Relaxed structures: BiAs2SbSe3Te3

In a sheet of BiAs2SbSe3Te3, every As atom was replaced by Ga or In. Each began in the structure of BiAs2SbSe3Te3, and the atoms and the in-plane lattice relaxed within its symmetry.

A sheet of BiAs2SbSe3Te3, relaxed in rev-vdW-DF2 (CP2K):
10
Lattice="4.1034 0 0 0 7.179 0 0 0 19.8884" pbc="T T F"
Te 0 4.986 6.402
Se 2.052 1.039 6.468
Sb 0 2.318 7.873
As 2.052 5.974 8.155
Te 2.052 3.625 9.957
Te 0 0.049 10.065
As 2.052 1.103 12.142
Bi 0 4.778 12.08
Se 0 2.183 13.512
Se 2.052 6.251 13.638

A sheet of Ga2BiSbSe3Te3, unstable to distortion according to a learned potential, relaxed in PBEsol (VASP):
10
Lattice="3.9894 0 0 0 6.7451 0 0 0 20.106" pbc="T T F"
Te 0 4.163 5.899
Se 1.995 0.839 6.652
Ga 1.995 5.263 7.223
Sb 0 2.131 8.135
Te 1.995 4.031 9.561
Te 0 0.549 10.714
Bi 0 4.496 12.178
Ga 1.995 1.061 12.647
Se 1.995 5.608 13.809
Se 0 2.212 13.885

A sheet of In2BiSbSe3Te3, relaxed in PBEsol (VASP):
10
Lattice="4.1476 0 0 0 7.1807 0 0 0 20.3191" pbc="T T F"
Se 2.074 1.24 6.607
Te 0 4.794 6.589
Sb 0 2.321 8.103
In 2.074 6.164 8.099
Te 0 7.001 10.023
Te 2.074 3.255 10.297
Bi 0 4.781 12.155
In 2.074 1.383 12.502
Se 2.074 6.162 13.57
Se 0 2.392 13.828

A sheet of In2BiSbSe3Te3, relaxed in rev-vdW-DF2 (CP2K):
10
Lattice="4.2199 0 0 0 7.2812 0 0 0 20.3191" pbc="T T F"
Te 0 4.849 6.396
Se 2.11 1.26 6.485
Sb 0 2.375 7.99
In 2.11 6.222 7.983
Te 0 7.033 9.911
Te 2.11 3.192 10.398
Bi 0 4.877 12.176
In 2.11 1.452 12.738
Se 2.11 6.255 13.673
Se 0 2.532 14.023

A sheet of In2BiSbSe3Te3, held on the lattice of BiAs2SbSe3Te3, relaxed in PBEsol (VASP):
10
Lattice="4.0242 0 0 0 7.0456 0 0 0 19.8884" pbc="T T F"
Te 0 4.756 6.338
Se 2.012 1.108 6.489
Sb 0 2.315 7.922
In 2.012 5.906 8.074
Te 0 0.011 10.034
Te 2.012 3.476 9.992
In 2.012 1.2 12.133
Bi 0 4.695 12.135
Se 0 2.248 13.55
Se 2.012 5.991 13.626
